Tetragonal BaAg2PtSi from first principles

BaAg2PtSi was derived from BaMg2PtSi (I4mm) by replacing Mg by Ag.

Method
We optimised the atoms and lattice with plane-wave r2SCAN in our DFT code, keeping the symmetry. For comparison we relaxed it with the hybrid HSE06 (our DFT code).

Computing times, on virtual CPUs of a shared AMD EPYC server
Method | k-points | One run
r2SCAN (our DFT code) | 9×9×9 | 62 s on 1 CPU
r2SCAN+rVV10 (VASP) | 9×9×9 | not given
HSE06 (our DFT code) | 7×7×7 | 69 s on 4 CPUs
One run is the wall time to compute the 5-atom cell from scratch, at fixed geometry with those k-points, plus any analysis of its bands, orbitals and charges, which differs between methods.

The plasma energy is the unscreened one, from the bands' slopes on the Fermi surface, which was sampled on a fine grid of its own, and not on the k-mesh. It is not the plasmon's energy, which is shifted by transitions between bands. Among metals that have been measured, Drude fits to optical data mostly come within 10% of such values for simple and noble metals. They are up to about 40% lower for transition metals and their compounds, and lower still for strongly correlated ones. The mean over directions is a root mean square. Spin-orbit coupling can matter with Pt: in tests on metals with 5d elements, it lowered the plasma energy by 5% typically and 17% at most. The resistivity is only the part that phonons cause in a perfect, ordered crystal, by the Boltzmann equation with harmonic phonons and no thermal expansion. In tests, half of 74 compounds measured 1.1 to 2 times r2SCAN's value, or 1.2 to 2.1 times PBEsol's, in part from their defects. A quarter measured more, carbides often several times as much, and a few about a third less than was computed. Spin-orbit coupling is left out, and can matter with Pt: in tests with Ta, W, Re, Ir and Pt, leaving it out put the resistivity 4 to 36% low. The mean over directions is the inverse of the mean conductivity, and is near a polycrystal's value. HSE06 tends to make a metal's bands too wide and its moments too large, so a GGA is often nearer to measurement.

Structure
The crystal is tetragonal (I4mm). Its primitive cell in extended XYZ format, in Å:
5
Lattice="-4.5931 0 0 0 4.5931 0 2.2965 -2.2965 -5.2273" pbc="T T T"
Ag -2.297 0 -2.763
Ag 0 2.297 -2.763
Si 0 0 -3.914
Ba 0 0 -0.164
Pt -2.297 2.297 -0.995

Properties
Formation energy (eV/atom): r2SCAN gives −0.402, HSE06 gives −0.382
Volume per atom (Å³): r2SCAN gives 22.06, HSE06 gives 22.40
Resistivity from phonons at 300 K (mean over directions), in μΩ cm: r2SCAN gives 60.5
Drude plasma energy (mean over directions), in eV: r2SCAN gives 3.89

It has no band gap in r2SCAN. It has none in HSE06 either. PBEsol in our DFT code disagrees on the resistivity from phonons at 300 K (mean over directions), giving 33.0 μΩ cm.

Stability
At 0 K, r2SCAN finds no imaginary vibration in a supercell of 135 atoms.